Relaxed structures: Ga5AlN5As

One point defect at a time was put into Ga5AlN5As: N vacancy (site 3 of 3); Ga vacancy (site 3 of 3). The perfect cell has 36 atoms. Its lattice was held, and the atoms relaxed.

Ga5AlN5As (P3), relaxed in rMS-RPBEl (VASP):
{"group": "P3", "cell": {"a": 5.76, "c": 5.402}, "sites": [["Al", "1b", "1/3", "2/3", 0.0072], ["As", "1a", 0, 0, 0.3767], ["Ga", "1a", 0, 0, 0.9337], ["Ga", "1c", "2/3", "1/3", 0.0104], ["Ga", "3d", 0.0022, 0.6126, 0.5134], ["N", "1b", "1/3", "2/3", 0.3659], ["N", "1c", "2/3", "1/3", 0.3784], ["N", "3d", 0.0074, 0.6468, 0.8792]]}

A neutral N vacancy (site 3 of 3) in Ga5AlN5As (P3), 36-atom cell, spin-polarized, relaxed in r2SCAN (our DFT code):
{"group": "R3", "cell": {"a": 9.916, "c": 16.087}, "sites": [["Al", "9b", 0.0033, 0.6677, 0.6641], ["As", "9b", 0.0073, 0.3361, 0.542], ["Ga", "3a", 0, 0, 0.0017], ["Ga", "3a", 0, 0, 0.3317], ["Ga", "3a", 0, 0, 0.6605], ["Ga", "9b", 0.0007, 0.3335, 0.6892], ["Ga", "9b", 0.1875, 0.1206, 0.8251], ["Ga", "9b", 0.2001, 0.74, 0.1615], ["Ga", "9b", 0.2049, 0.7458, 0.8317], ["N", "3a", 0, 0, 0.209], ["N", "3a", 0, 0, 0.538], ["N", "9b", 0.0071, 0.6679, 0.544], ["N", "9b", 0.2102, 0.7635, 0.0401], ["N", "9b", 0.2104, 0.7657, 0.7107], ["N", "9b", 0.2105, 0.7632, 0.37]]}

A neutral N vacancy (site 3 of 3) in Ga5AlN5As (P3), 36-atom cell, spin-polarized, relaxed in PBEsol (our DFT code):
{"group": "R3", "cell": {"a": 9.911, "c": 16.087}, "sites": [["Al", "9b", 0.0033, 0.6677, 0.9972], ["As", "9b", 0.0073, 0.3357, 0.8756], ["Ga", "3a", 0, 0, 0.3343], ["Ga", "3a", 0, 0, 0.6649], ["Ga", "3a", 0, 0, 0.9938], ["Ga", "9b", 0.0001, 0.3336, 0.6902], ["Ga", "9b", 0.1865, 0.1208, 0.1588], ["Ga", "9b", 0.1995, 0.739, 0.4946], ["Ga", "9b", 0.2051, 0.7456, 0.1647], ["N", "3a", 0, 0, 0.5423], ["N", "3a", 0, 0, 0.8715], ["N", "9b", 0.0069, 0.6676, 0.8772], ["N", "9b", 0.2105, 0.7635, 0.3733], ["N", "9b", 0.2109, 0.7632, 0.7036], ["N", "9b", 0.2114, 0.7658, 0.0434]]}

A neutral Ga vacancy (site 3 of 3) in Ga5AlN5As (P3), 36-atom cell, spin-polarized, relaxed in r2SCAN (our DFT code):
{"group": "R3", "cell": {"a": 9.916, "c": 16.087}, "sites": [["Al", "9b", 0.003, 0.6695, 0.9973], ["As", "9b", 0.0004, 0.3313, 0.5431], ["Ga", "3a", 0, 0, 0.3319], ["Ga", "3a", 0, 0, 0.9984], ["Ga", "9b", 0.0002, 0.3352, 0.3561], ["Ga", "9b", 0.1988, 0.7438, 0.1599], ["Ga", "9b", 0.2032, 0.7413, 0.4955], ["Ga", "9b", 0.2057, 0.7451, 0.8296], ["N", "3a", 0, 0, 0.208], ["N", "3a", 0, 0, 0.5157], ["N", "3a", 0, 0, 0.8742], ["N", "9b", 0.0018, 0.6681, 0.8784], ["N", "9b", 0.1958, 0.7806, 0.3804], ["N", "9b", 0.2107, 0.7624, 0.7076], ["N", "9b", 0.2128, 0.7681, 0.0381]]}

A neutral Ga vacancy (site 3 of 3) in Ga5AlN5As (P3), 36-atom cell, spin-polarized, relaxed in PBEsol (our DFT code):
{"group": "R3", "cell": {"a": 9.911, "c": 16.087}, "sites": [["Al", "9b", 0.0025, 0.6678, 0.3307], ["As", "9b", 0.0023, 0.3353, 0.5434], ["Ga", "3a", 0, 0, 0.3317], ["Ga", "3a", 0, 0, 0.6658], ["Ga", "9b", 0.0012, 0.336, 0.6909], ["Ga", "9b", 0.2001, 0.7411, 0.4925], ["Ga", "9b", 0.2025, 0.74, 0.8281], ["Ga", "9b", 0.2044, 0.7437, 0.1623], ["N", "3a", 0, 0, 0.2079], ["N", "3a", 0, 0, 0.5414], ["N", "3a", 0, 0, 0.8526], ["N", "9b", 0.0009, 0.6669, 0.2115], ["N", "9b", 0.1965, 0.7814, 0.7142], ["N", "9b", 0.2107, 0.7625, 0.0406], ["N", "9b", 0.2133, 0.7693, 0.3704]]}
